Crystal record: AgBi3 (Cmmm)

This crystal was derived from AgIn3 (C2/m; itself made from In by substitution) by replacing In by Bi.

How was it computed?
r2SCAN: meta-GGA DFT (VASP), gave the structure
PBEsol: plane-wave DFT (VASP), relaxed for itself

Computing times, on virtual CPUs of a shared server
Method | k-points | One run
r2SCAN (VASP) | 7×7×11 | not given
r2SCAN (GPAW) | 7×7×11 | 1.8 min on 8 CPUs
PBEsol (VASP) | 7×7×11 | not given
TPSS (VASP) | 7×7×11 | not given
One run is the wall time to compute the 4-atom cell from scratch, at fixed geometry with those k-points, plus any analysis of its bands, orbitals and charges, which differs between methods.

The cell's proportions changed by 24% as it relaxed. A machine-learned potential finds that this structure, once disturbed, distorts and gains at least 98 meV per atom. The density of states is a broadened average over interpolated bands, and can be 20% or more from the value at the Fermi level itself. The Fermi velocity is from interpolated bands, which at times puts it 10 to 20% too low.

Where are the atoms?
The crystal is orthorhombic, Cmmm (No. 65), with a = 6.624 Å, b = 8.480 Å, c = 4.073 Å. Its sites are Ag 2b (0, 1/2, 0); Bi 2a (0, 0, 0), 4f (1/4, 1/4, 1/2).

What does the calculation predict?
Property | r2SCAN | PBEsol
Formation energy (eV/atom) | 0.278 | 0.183
Volume per atom (Å³) | 28.60 | 27.39
Density of states at E_F (states/eV per atom) | 0.52 | 0.52
Mean Fermi velocity (10⁵ m/s) | 8.3 | 8.1

It has no band gap in r2SCAN, and the states at the Fermi level are mainly Bi p. The machine-learned potential SevenNet-l3i5 has no result, as it relaxes the crystal to another structure.

What is known of its stability?
In r2SCAN it is unstable against its elements.